Orthorhombic Pd2SnSb from first principles

This crystal was derived from Au2SnSb (Pmc21) by replacing Au by Pd.

Method
PBEsol: plane-wave DFT (VASP), gave the structure
HSE06: hybrid DFT (VASP), at the PBEsol geometry
PET-OMat-S: machine-learned potential, relaxed for itself

Computing times, on virtual CPUs of a shared AMD EPYC server
Method | k-points | One run
PBEsol (VASP) | 9×8×3 | not given
r2SCAN (GPAW) | 9×8×3 | 5.6 min on 8 CPUs
mBEEF (VASP) | 9×8×3 | not given
HSE06 (VASP) | 10×10×4 | not given
PET-OMat-S | n/a | under 1 s on 1 CPU
PBEsol+DMFT (w2dynamics) | 10×8×10 | not given
One run is the wall time to compute the 8-atom cell from scratch, at fixed geometry with those k-points, plus any analysis of its bands, orbitals and charges, which differs between methods. HSE06 (VASP) takes its exact exchange from every second k-point along each axis. DMFT's k-points and times are for primitive cells, which can have fewer atoms, and one run covers its bands and all the iterations of its loop.

The cell's proportions changed by 30% as it relaxed. A machine-learned potential finds that this structure, once disturbed, distorts and gains at least 13 meV per atom. HSE06 tends to make a metal's bands too wide and its moments too large, so a GGA is often nearer to measurement. The density of states is a broadened average over interpolated bands, and can be 20% or more from the value at the Fermi level itself.

Structure
The crystal is orthorhombic (Amm2). Its 8-atom cell in extended XYZ format, in Å:
8
Lattice="4.2451 0 0 0 3.46 0 0 0 10.2727" pbc="T T T"
Sn 0 0.865 7.608
Sn 0 2.595 2.471
Sb 2.123 0.865 4.691
Sb 2.123 2.595 9.827
Pd 0 0.865 0.099
Pd 0 2.595 5.236
Pd 2.123 0.865 1.925
Pd 2.123 2.595 7.062

Properties
Formation energy (eV/atom): PBEsol gives −0.456, PET-OMat-S gives −0.406
Volume per atom (Å³): PBEsol gives 18.86, PET-OMat-S gives 19.76
Bulk modulus (GPa): PET-OMat-S gives 98
Density of states within 0.4 eV of E_F (states/eV per atom): PBEsol gives 0.36, HSE06 gives 0.30

It has no band gap in PBEsol. It has none in HSE06 either. With 12×11×4 k-points in place of 9×8×3, PBEsol gives a density of states within 0.4 eV of E_F of 0.39 states/eV per atom. Dynamical mean-field theory (PBEsol+DMFT in w2dynamics; U = 5.1 eV and J = 0.7 eV on Pd d; a static U of 2 eV on Sb p) describes the paramagnet at 600 K. Such results depend on U and J, and some true Mott insulators stay metals. The paramagnet is a Fermi liquid. It has a mass enhancement of 1.0 and no large unscreened d moment.

Stability
At 0 K, PET-OMat-S finds it unstable, with imaginary vibration in a supercell of 64 atoms (down to 48i cm⁻¹).